Computed properties of Mg5Sb (Cmmm)

The starting structure is a calculated one from the Alexandria database (agm003198012).

Our DFT code relaxed the cell in r2SCAN, with our DFT code's soft PAW datasets, plane waves to 500 eV, Gaussian smearing of 0.1 eV. A copy was also relaxed with PBEsol (our DFT code), the machine-learned potential MACE-MPA-0 and r2SCAN+D3(BJ) (our DFT code).

Computing times, on virtual CPUs of a shared AMD EPYC server
Method | k-points | One run
r2SCAN (our DFT code) | 9×9×9 | 56 s on 1 CPU
r2SCAN (VASP) | 9×9×9 | not given
PBEsol (our DFT code) | 9×9×9 | 38 s on 1 CPU
r2SCAN+D3(BJ) (our DFT code) | 9×9×9 | 31 s on 1 CPU
HSE06 (our DFT code) | 9×9×9 | 35 s on 12 CPUs
MACE-MPA-0 | n/a | under 1 s on 1 CPU
One run is the wall time to compute the 6-atom cell from scratch, at fixed geometry with those k-points, plus any analysis of its bands, orbitals and charges, which differs between methods.

The density of states is a broadened average over interpolated bands, and can be 20% or more from the value at the Fermi level itself.

Property | r2SCAN | PBEsol | MACE-MPA-0 | r2SCAN+D3(BJ)
Formation energy (eV/atom) | −0.107 | −0.115 | −0.092 | −0.116
Volume per atom (Å³) | 22.56 | 22.46 | 23.26 | 21.97
Bulk modulus (GPa) | n/a | 43 | 46 | n/a
Density of states at E_F (states/eV per atom) | 0.38 | 0.41 | n/a | 0.37
Highest phonon at Γ (cm⁻¹) | n/a | 247 | 205 | n/a

It has no band gap in r2SCAN, and the states at the Fermi level are mainly Mg p and Mg s. It has none in HSE06 either.

At 0 K, PBEsol finds no imaginary vibration at the zone centre.

The crystal is orthorhombic, Cmmm (No. 65), with a = 4.382 Å, b = 14.025 Å, c = 4.405 Å. Its sites are Mg 2a (0, 0, 0), 4i (0, 0.3303, 0), 4j (0, 0.1672, 1/2); Sb 2c (0, 1/2, 1/2).